Hexagonal NbVP from first principles

The starting structure is a calculated one from the Open Quantum Materials Database.

Our DFT code relaxed the cell in PBEsol, with our DFT code's soft PAW datasets, plane waves to 420 eV, Gaussian smearing of 0.1 eV. That geometry also served for the hybrid HSE06 (our DFT code) and the hybrid HISS (our DFT code). A copy was also relaxed with the machine-learned potential MACE-MPA-0.

Computing times, on virtual CPUs of a shared AMD EPYC server
Method | k-points | One run
PBEsol (our DFT code) | 6×6×10 | 28 s on 1 CPU
r2SCAN (our DFT code) | 6×6×10 | 44 s on 1 CPU
MGGAC (VASP) | 6×6×10 | not given
HSE06 (our DFT code) | 6×6×10 | 95 s on 6 CPUs
HISS (our DFT code) | 6×6×10 | 58 s on 6 CPUs
MACE-MPA-0 | n/a | under 1 s on 1 CPU
PBEsol+DMFT (w2dynamics) | 14×8×8 | not given
One run is the wall time to compute the 9-atom cell from scratch, at fixed geometry with those k-points, plus any analysis of its bands, orbitals and charges, which differs between methods. DMFT's k-points and times are for primitive cells, which can have fewer atoms, and one run covers its bands and all the iterations of its loop.

The formation energy's elemental references include orthorhombic P. HSE06 tends to make a metal's bands too wide and its moments too large, so a GGA is often nearer to measurement. HISS tends to make a metal's bands too wide and its moments too large, so a GGA is often nearer to measurement. HISS is a doubly range-separated hybrid on PBE, with exact exchange only at middle range. The density of states is a broadened average over interpolated bands, and can be 20% or more from the value at the Fermi level itself.

The crystal is hexagonal (P-62m). Its primitive cell in extended XYZ format, in Å:
9
Lattice="6.5333 0 0 -3.2667 5.658 0 0 0 3.3139" pbc="T T T"
P 0 0 0
P 0 3.772 1.657
P 3.267 1.886 1.657
V 4.883 0 1.657
V 0.825 1.429 1.657
V -2.442 4.229 1.657
Nb 2.651 0 0
Nb 1.941 3.362 0
Nb -1.326 2.296 0

Property | Method and value
Formation energy (eV/atom) | PBEsol gives −0.975, MACE-MPA-0 gives −0.897
Volume per atom (Å³) | PBEsol gives 13.61, MACE-MPA-0 gives 13.84
Bulk modulus (GPa) | PBEsol gives 234, MACE-MPA-0 gives 254
Density of states at E_F (states/eV per atom) | PBEsol gives 0.52, HSE06 gives 0.33, HISS gives 0.35
Shear modulus (GPa) | PBEsol gives 125, MACE-MPA-0 gives 121
Debye temperature from elasticity (K) | PBEsol gives 582, MACE-MPA-0 gives 575
Highest phonon at Γ (cm⁻¹) | PBEsol gives 466, MACE-MPA-0 gives 472

It has no band gap in PBEsol, and the states at the Fermi level are mainly V d and Nb d. It has none in HSE06 or HISS either. Dynamical mean-field theory (PBEsol+DMFT in w2dynamics; U = 3 eV and J = 0.48 eV on Nb d; U = 4.9 eV and J = 0.64 eV on V d; a static U of 2 eV on P p) describes the paramagnet at 600 K. Such results depend on U and J, and some true Mott insulators stay metals. The paramagnet is a Fermi liquid. It has a mass enhancement of 1.2 and no large unscreened d moment.

At 0 K, PBEsol finds no imaginary vibration in a supercell of 144 atoms.